Relaxed structures: Sn3Ge5

In Sn3Ge5, one Ge atom in 20 (site 2 of 3) was replaced by Si or Sb. All runs used one cell of 32 atoms, in which the atoms and the lattice relaxed.

Sn3Ge5 (Fmm2), relaxed in r2SCAN (our DFT code):
{"group": "Fmm2", "cell": {"a": 8.495, "b": 8.519, "c": 12.058}, "sites": [["Ge", "4a", 0, 0, 0.5094], ["Ge", "8b", 0.25, 0.25, 0.2417], ["Ge", "8c", 0, 0.2384, 0.6287], ["Sn", "4a", 0, 0, 0.0084], ["Sn", "8d", 0.2382, 0, 0.3707]]}

Sn3Ge5 (Fmm2), relaxed in PBEsol (our DFT code):
{"group": "Fmm2", "cell": {"a": 8.484, "b": 8.502, "c": 12.03}, "sites": [["Ge", "4a", 0, 0, 0.5095], ["Ge", "8b", 0.25, 0.25, 0.2415], ["Ge", "8c", 0, 0.2385, 0.6289], ["Sn", "4a", 0, 0, 0.0084], ["Sn", "8d", 0.238, 0, 0.3706]]}

Sn3Ge5 (Fmm2), relaxed in HSE06 (our DFT code):
{"group": "Fmm2", "cell": {"a": 8.493, "b": 8.521, "c": 12.06}, "sites": [["Ge", "4a", 0, 0, 0.4908], ["Ge", "8b", 0.25, 0.25, 0.2581], ["Ge", "8c", 0, 0.2388, 0.3714], ["Sn", "4a", 0, 0, 0.9918], ["Sn", "8d", 0.2385, 0, 0.6292]]}

Sn3Ge5 (Fmm2), relaxed in LDA (CP2K):
{"group": "Fmm2", "cell": {"a": 8.349, "b": 8.37, "c": 11.828}, "sites": [["Ge", "4a", 0, 0, 0.5089], ["Ge", "8b", 0.25, 0.25, 0.2421], ["Ge", "8c", 0, 0.2389, 0.6286], ["Sn", "4a", 0, 0, 0.0076], ["Sn", "8d", 0.2389, 0, 0.371]]}

Si substituting for Ge (site 2 of 3) in Sn3Ge5 (Fmm2), 1 in 20, relaxed in r2SCAN (our DFT code):
32
Lattice="-8.5092 0.0002 0 -4.2544 -8.4786 -6.0214 -4.2544 -8.4786 6.0214" pbc="T T T"
Sn -8.506 -10.504 -4.468
Sn -8.536 -6.458 -4.441
Sn -4.227 -6.259 -4.441
Ge -10.636 -10.596 -2.913
Ge -6.381 -10.599 -2.91
Si -10.636 -6.359 -2.907
Ge -6.382 -6.359 -2.915
Ge -6.283 -8.476 -1.551
Ge -10.735 -8.445 -1.577
Ge -10.538 -4.273 -1.577
Ge -6.481 -4.241 -1.551
Ge -10.537 -12.718 -1.539
Ge -6.48 -12.718 -1.548
Sn -12.767 -12.722 -0.092
Ge -8.503 -12.723 -0.104
Ge -12.758 -8.471 -0.123
Sn -8.515 -8.473 -0.111
Ge -8.515 -4.246 -0.123
Sn -4.249 -4.244 -0.111
Sn -8.512 -10.692 1.553
Sn -12.761 -10.491 1.553
Sn -4.255 -6.458 1.558
Sn -8.508 -6.26 1.558
Sn -8.512 -2.227 1.553
Ge -10.637 -10.598 3.111
Ge -6.382 -10.6 3.108
Ge -10.636 -6.359 3.111
Ge -6.382 -6.359 3.114
Ge -10.538 -8.478 4.474
Ge -6.481 -8.478 4.483
Sn -12.76 -8.474 5.929
Ge -8.514 -8.473 5.917

Si substituting for Ge (site 2 of 3) in Sn3Ge5 (Fmm2), 1 in 20, relaxed in PBEsol (our DFT code):
32
Lattice="-8.493 0 0 -4.2465 -8.4661 -6.0078 -4.2465 -8.4661 6.0078" pbc="T T T"
Sn -8.49 -10.489 -4.458
Sn -8.522 -6.45 -4.428
Sn -4.218 -6.249 -4.428
Ge -10.616 -10.581 -2.905
Ge -6.369 -10.583 -2.902
Si -10.616 -6.35 -2.899
Ge -6.37 -6.35 -2.906
Ge -10.715 -8.432 -1.577
Ge -10.518 -4.268 -1.577
Ge -10.518 -12.699 -1.536
Ge -6.467 -12.699 -1.546
Ge -6.272 -8.464 -1.549
Ge -6.468 -4.235 -1.549
Sn -12.744 -12.704 -0.092
Ge -8.487 -12.705 -0.104
Ge -12.733 -8.458 -0.124
Sn -8.5 -8.46 -0.113
Ge -8.5 -4.241 -0.124
Sn -4.24 -4.239 -0.113
Sn -8.496 -10.676 1.55
Sn -12.737 -10.473 1.55
Sn -4.248 -6.45 1.555
Sn -8.492 -6.249 1.555
Sn -8.496 -2.226 1.55
Ge -10.617 -10.582 3.106
Ge -6.37 -10.584 3.103
Ge -10.616 -6.35 3.106
Ge -6.37 -6.35 3.109
Ge -10.519 -8.466 4.462
Ge -6.468 -8.466 4.472
Sn -12.735 -8.462 5.916
Ge -8.499 -8.461 5.904

Si substituting for Ge (site 2 of 3) in Sn3Ge5 (Fmm2), 1 in 20, relaxed in HSE06 (our DFT code):
32
Lattice="-8.51 0.0001 0 -4.2549 -8.4771 -6.0221 -4.2549 -8.4771 6.0221" pbc="T T T"
Sn -8.507 -10.505 -4.47
Sn -8.538 -6.455 -4.441
Sn -4.227 -6.261 -4.441
Ge -10.637 -10.594 -2.916
Ge -6.382 -10.597 -2.913
Si -10.637 -6.358 -2.911
Ge -6.382 -6.358 -2.917
Ge -6.286 -8.475 -1.55
Ge -10.733 -8.443 -1.577
Ge -10.541 -4.272 -1.577
Ge -6.479 -4.241 -1.55
Ge -10.541 -12.716 -1.538
Ge -6.478 -12.716 -1.547
Sn -12.769 -12.72 -0.09
Ge -8.504 -12.721 -0.101
Ge -12.759 -8.469 -0.12
Sn -8.516 -8.471 -0.11
Ge -8.516 -4.246 -0.12
Sn -4.249 -4.244 -0.11
Sn -8.513 -10.687 1.552
Sn -12.762 -10.491 1.552
Sn -4.256 -6.454 1.558
Sn -8.509 -6.261 1.558
Sn -8.513 -2.224 1.552
Ge -10.638 -10.596 3.109
Ge -6.382 -10.599 3.106
Ge -10.637 -6.358 3.109
Ge -6.382 -6.358 3.112
Ge -10.542 -8.477 4.475
Ge -6.479 -8.477 4.484
Sn -12.76 -8.473 5.932
Ge -8.516 -8.472 5.921

Si substituting for Ge (site 2 of 3) in Sn3Ge5 (Fmm2), 1 in 20, relaxed in LDA (CP2K):
32
Lattice="-8.3612 0.0002 0 -4.1804 -8.3343 -5.9076 -4.1804 -8.3343 5.9076" pbc="T T T"
Sn -8.358 -10.331 -4.387
Sn -8.385 -6.343 -4.363
Sn -4.156 -6.158 -4.363
Ge -10.451 -10.417 -2.862
Ge -6.27 -10.418 -2.86
Si -10.451 -6.251 -2.859
Ge -6.271 -6.251 -2.862
Ge -10.358 -12.502 -1.509
Ge -6.363 -12.501 -1.518
Ge -10.545 -8.305 -1.544
Ge -6.178 -8.332 -1.519
Ge -10.358 -4.196 -1.544
Ge -6.364 -4.169 -1.519
Sn -12.545 -12.505 -0.083
Ge -8.356 -12.505 -0.098
Ge -12.536 -8.328 -0.114
Sn -8.367 -8.329 -0.1
Ge -8.366 -4.173 -0.114
Sn -4.175 -4.172 -0.1
Sn -8.364 -10.505 1.52
Sn -12.539 -10.319 1.52
Sn -4.181 -6.343 1.525
Sn -8.36 -6.158 1.525
Sn -8.363 -2.182 1.52
Ge -10.452 -10.418 3.048
Ge -6.271 -10.419 3.045
Ge -10.451 -6.251 3.048
Ge -6.271 -6.251 3.05
Ge -10.359 -8.334 4.39
Ge -6.364 -8.333 4.399
Sn -12.538 -8.33 5.825
Ge -8.366 -8.33 5.81

Sb substituting for Ge (site 2 of 3) in Sn3Ge5 (Fmm2), 1 in 20, relaxed in r2SCAN (our DFT code):
32
Lattice="-8.5645 -0.0006 0 -4.2829 -8.6055 -6.0508 -4.2829 -8.6055 6.0508" pbc="T T T"
Sn -8.433 -6.554 -4.596
Sn -8.561 -10.646 -4.477
Ge -10.703 -10.792 -2.934
Ge -6.424 -10.765 -2.919
Sb -10.706 -6.455 -2.913
Ge -6.424 -6.454 -2.878
Ge -10.607 -12.918 -1.585
Ge -6.527 -12.915 -1.576
Ge -6.324 -8.628 -1.562
Ge -6.524 -4.28 -1.562
Ge -10.803 -8.757 -1.459
Ge -10.609 -4.152 -1.459
Sn -12.846 -12.874 -0.133
Ge -8.571 -12.874 -0.141
Sn -8.533 -8.612 -0.064
Ge -4.312 -8.619 -0.081
Ge -8.536 -4.29 -0.081
Sn -4.314 -4.297 -0.064
Sn -8.697 -14.96 1.455
Sn -8.57 -10.868 1.574
Sn -12.846 -10.668 1.576
Sn -4.279 -6.56 1.568
Sn -8.569 -6.348 1.568
Sn -8.566 -2.242 1.576
Ge -10.706 -10.749 3.132
Ge -6.427 -10.722 3.117
Ge -10.706 -6.455 3.128
Ge -6.424 -6.454 3.121
Ge -10.604 -8.599 4.475
Ge -6.523 -8.596 4.466
Sn -12.849 -8.641 5.918
Ge -8.559 -8.641 5.91

Sb substituting for Ge (site 2 of 3) in Sn3Ge5 (Fmm2), 1 in 20, relaxed in PBEsol (our DFT code):
32
Lattice="-8.5548 -0.0005 0 -4.2779 -8.5794 -6.0334 -4.2779 -8.5794 6.0334" pbc="T T T"
Sn -8.421 -6.534 -4.581
Sn -8.55 -10.613 -4.463
Ge -10.691 -10.758 -2.927
Ge -6.417 -10.734 -2.91
Sb -10.694 -6.435 -2.907
Ge -6.416 -6.435 -2.865
Ge -10.595 -12.879 -1.58
Ge -6.518 -12.877 -1.571
Ge -6.317 -8.604 -1.558
Ge -6.516 -4.266 -1.558
Ge -10.789 -8.728 -1.454
Ge -10.598 -4.142 -1.454
Sn -12.831 -12.833 -0.135
Ge -8.561 -12.833 -0.142
Sn -8.522 -8.584 -0.065
Ge -4.307 -8.59 -0.083
Ge -8.526 -4.28 -0.083
Sn -4.311 -4.286 -0.065
Sn -8.69 -14.915 1.452
Sn -8.561 -10.836 1.571
Sn -12.83 -10.633 1.572
Sn -4.274 -6.541 1.567
Sn -8.559 -6.328 1.567
Sn -8.558 -2.237 1.572
Ge -10.694 -10.715 3.124
Ge -6.42 -10.69 3.106
Ge -10.694 -6.435 3.119
Ge -6.416 -6.435 3.113
Ge -10.592 -8.572 4.463
Ge -6.515 -8.57 4.454
Sn -12.834 -8.617 5.899
Ge -8.55 -8.616 5.891

Sb substituting for Ge (site 2 of 3) in Sn3Ge5 (Fmm2), 1 in 20, relaxed in HSE06 (our DFT code):
32
Lattice="-8.5643 -0.0005 0 -4.2827 -8.6056 -6.0529 -4.2827 -8.6056 6.0529" pbc="T T T"
Sn -8.437 -6.551 -4.595
Sn -8.56 -10.65 -4.481
Ge -10.703 -10.791 -2.938
Ge -6.424 -10.765 -2.922
Sb -10.706 -6.455 -2.916
Ge -6.424 -6.454 -2.881
Ge -10.61 -12.918 -1.583
Ge -6.523 -12.915 -1.575
Ge -6.327 -8.628 -1.563
Ge -6.521 -4.281 -1.563
Ge -10.8 -8.751 -1.463
Ge -10.612 -4.158 -1.463
Sn -12.846 -12.874 -0.129
Ge -8.57 -12.874 -0.136
Sn -8.533 -8.611 -0.063
Ge -4.311 -8.616 -0.079
Ge -8.536 -4.293 -0.079
Sn -4.314 -4.298 -0.063
Sn -8.693 -14.963 1.458
Sn -8.57 -10.865 1.572
Sn -12.845 -10.668 1.574
Sn -4.279 -6.557 1.568
Sn -8.568 -6.351 1.568
Sn -8.567 -2.241 1.574
Ge -10.706 -10.749 3.131
Ge -6.427 -10.723 3.115
Ge -10.706 -6.455 3.127
Ge -6.424 -6.454 3.121
Ge -10.607 -8.599 4.477
Ge -6.52 -8.597 4.47
Sn -12.848 -8.641 5.924
Ge -8.56 -8.64 5.917

Sb substituting for Ge (site 2 of 3) in Sn3Ge5 (Fmm2), 1 in 20, relaxed in LDA (CP2K):
32
Lattice="-8.4153 -0.0006 0 -4.2082 -8.46 -5.9331 -4.2082 -8.46 5.9331" pbc="T T T"
Sn -8.287 -6.438 -4.511
Sn -8.411 -10.471 -4.394
Ge -10.517 -10.611 -2.882
Ge -6.312 -10.584 -2.866
Sb -10.52 -6.345 -2.856
Ge -6.312 -6.345 -2.826
Ge -10.427 -12.7 -1.554
Ge -6.408 -12.697 -1.545
Ge -6.218 -8.483 -1.533
Ge -6.406 -4.207 -1.533
Ge -10.611 -8.616 -1.426
Ge -10.428 -4.075 -1.426
Sn -12.622 -12.657 -0.122
Ge -8.422 -12.656 -0.135
Sn -8.384 -8.467 -0.054
Ge -4.238 -8.473 -0.074
Ge -8.386 -4.218 -0.074
Sn -4.24 -4.223 -0.054
Sn -8.545 -14.712 1.422
Sn -8.421 -10.679 1.539
Sn -12.622 -10.493 1.541
Sn -4.204 -6.443 1.534
Sn -8.42 -6.248 1.534
Sn -8.417 -2.198 1.541
Ge -10.52 -10.567 3.068
Ge -6.315 -10.539 3.052
Ge -10.52 -6.345 3.063
Ge -6.312 -6.345 3.056
Ge -10.424 -8.453 4.388
Ge -6.405 -8.45 4.379
Sn -12.626 -8.494 5.811
Ge -8.41 -8.495 5.798
